Tetragonal TaIr8 from first principles

The starting structure is a calculated one from the Open Quantum Materials Database.

The geometry is from r2SCAN (VASP, 450 eV cutoff) under symmetry constraints. Values from the machine-learned potential MACE-MPA-0 follow a separate relaxation.

Computing times, on virtual CPUs of a shared Intel Xeon server
Method | k-points | One run
r2SCAN (VASP) | 8×8×8 | not given
r2SCAN (GPAW) | 8×8×8 | 6.3 min on 8 CPUs
SCAN (VASP) | 8×8×8 | not given
MACE-MPA-0 | n/a | under 1 s on 1 CPU
One run is the wall time to compute the 9-atom cell from scratch, at fixed geometry with those k-points, plus any analysis of its bands, orbitals and charges, which differs between methods.

The density of states is a broadened average over interpolated bands, and can be 20% or more from the value at the Fermi level itself.

data_TaIr8
_symmetry_space_group_name_H-M 'I4/mmm'
_symmetry_Int_Tables_number 139
_cell_length_a 8.232
_cell_length_b 8.232
_cell_length_c 3.88
_cell_angle_alpha 90
_cell_angle_beta 90
_cell_angle_gamma 90
loop_
_atom_site_label
_atom_site_fract_x
_atom_site_fract_y
_atom_site_fract_z
Ta1 0 0 0
Ir1 0.3353 0.3353 0
Ir2 0 0.3328 0

At 0 K, MACE-MPA-0 finds no imaginary vibration in a supercell of 72 atoms.

Property | Method and value
Formation energy (eV/atom) | r2SCAN gives −0.273, MACE-MPA-0 gives −0.237
Volume per atom (Å³) | r2SCAN gives 14.61, MACE-MPA-0 gives 14.78
Bulk modulus (GPa) | MACE-MPA-0 gives 385
Density of states at E_F (states/eV per atom) | r2SCAN gives 0.84

It has no band gap in r2SCAN, and the states at the Fermi level are mainly Ir d.